Computed properties of Ni4GeSn (P-6m2)

This crystal was built from Ni4GeSi (P-6m2; itself made from Ni2Ge by substitution) by replacing Si by Sn.

How was it computed?
Structure relaxed by r2SCAN in the program VASP. Relaxed separately: PBEsol (VASP) and the machine-learned potential SevenNet-l3i5.

Computing times, on virtual CPUs of a shared AMD EPYC server
Method | k-points | One run
r2SCAN (VASP) | 11×11×7 | not given
r2SCAN (GPAW) | 11×11×7 | 2.5 min on 8 CPUs
PBEsol (VASP) | 11×11×7 | not given
SevenNet-l3i5 | n/a | under 1 s on 1 CPU
One run is the wall time to compute the 6-atom cell from scratch, at fixed geometry with those k-points, plus any analysis of its bands, orbitals and charges, which differs between methods.

A machine-learned potential finds that this structure, once disturbed, distorts and gains at least 33 meV per atom. The properties listed below are for a state with no moment on Ni. The density of states is a broadened average over interpolated bands, and can be 20% or more from the value at the Fermi level itself.

Where are the atoms?
The crystal is hexagonal (P-6m2). Its primitive cell in POSCAR format:
Ni4GeSn
1.0
4.1265 0 0
-2.0632 3.5737 0
0 0 5.1358
Sn Ni Ge
1 4 1
Direct
0.3333 0.6667 0
0.6667 0.3333 0
0.3333 0.6667 0.5
0 0 0.7429
0 0 0.2571
0.6667 0.3333 0.5

What is known of its stability?
At 0 K, SevenNet-l3i5 finds it unstable, with imaginary vibration at the zone centre (down to 49i cm⁻¹).

What does the calculation predict?
Property | Method and value
Formation energy (eV/atom) | r2SCAN gives −0.135, PBEsol gives −0.235, SevenNet-l3i5 gives −0.196
Volume per atom (Å³) | r2SCAN gives 12.62, PBEsol gives 12.49, SevenNet-l3i5 gives 12.89
Bulk modulus (GPa) | SevenNet-l3i5 gives 158
Density of states at E_F (states/eV per atom) | r2SCAN gives 0.60, PBEsol gives 0.62

It has no band gap in r2SCAN, and the states at the Fermi level are mainly Ni d.